Relaxed structures: AlGaMgO4

In AlGaMgO4, one Al atom in 4 was replaced by Si, Ge or Hf. All runs used one cell of 28 atoms, in which the atoms and the lattice relaxed.

Si substituting for Al in AlGaMgO4 (R3m), 1 in 4, relaxed in PBE (VASP):
{"group": "R3m", "cell": {"a": 6.166, "c": 28.352}, "sites": [["Al", "9b", 0.0001, 0.5, 0.9986], ["Ga", "3a", 0, 0, 0.2056], ["Ga", "9b", "1/6", "1/3", 0.5337], ["Mg", "3a", 0, 0, 0.7682], ["Mg", "9b", 0.0055, 0.5027, 0.772], ["O", "3a", 0, 0, 0.1365], ["O", "3a", 0, 0, 0.3073], ["O", "3a", 0, 0, 0.6999], ["O", "3a", 0, 0, 0.8839], ["O", "9b", 0.0208, 0.5104, 0.7043], ["O", "9b", 0.1676, 0.3352, 0.4654], ["O", "9b", 0.169, 0.338, 0.2202], ["O", "9b", 0.1788, 0.3577, 0.6386], ["Si", "3a", 0, 0, 0]]}

Ge substituting for Al in AlGaMgO4 (R3m), 1 in 4, spin-polarized, relaxed in PBE (VASP):
{"group": "R3m", "cell": {"a": 6.417, "c": 25.613}, "sites": [["Al", "9b", 0.0006, 0.5003, 0.9972], ["Ga", "3a", 0, 0, 0.2145], ["Ga", "9b", 0.0011, 0.5005, 0.2145], ["Ge", "3a", 0, 0, 0.9976], ["Mg", "3a", 0, 0, 0.7779], ["Mg", "9b", 0.168, 0.3359, 0.1122], ["O", "3a", 0, 0, 0.1333], ["O", "3a", 0, 0, 0.292], ["O", "3a", 0, 0, 0.7011], ["O", "3a", 0, 0, 0.8849], ["O", "9b", 0.0006, 0.5003, 0.8786], ["O", "9b", 0.0204, 0.5102, 0.2942], ["O", "9b", 0.1683, 0.3366, 0.4693], ["O", "9b", 0.1791, 0.3582, 0.0335]]}

Hf substituting for Al in AlGaMgO4 (R3m), 1 in 4, relaxed in PBE (VASP):
{"group": "R3m", "cell": {"a": 6.24, "c": 29.637}, "sites": [["Al", "9b", 0.1706, 0.3412, 0.3379], ["Ga", "3a", 0, 0, 0.2392], ["Ga", "9b", 0.0046, 0.5023, 0.1957], ["Hf", "3a", 0, 0, 0.9996], ["Mg", "3a", 0, 0, 0.7729], ["Mg", "9b", 0.1675, 0.3351, 0.1032], ["O", "3a", 0, 0, 0.116], ["O", "3a", 0, 0, 0.3022], ["O", "3a", 0, 0, 0.7074], ["O", "3a", 0, 0, 0.8802], ["O", "9b", 0.0027, 0.5014, 0.131], ["O", "9b", 0.0069, 0.5035, 0.881], ["O", "9b", 0.0189, 0.5094, 0.3089], ["O", "9b", 0.1809, 0.3617, 0.0365]]}
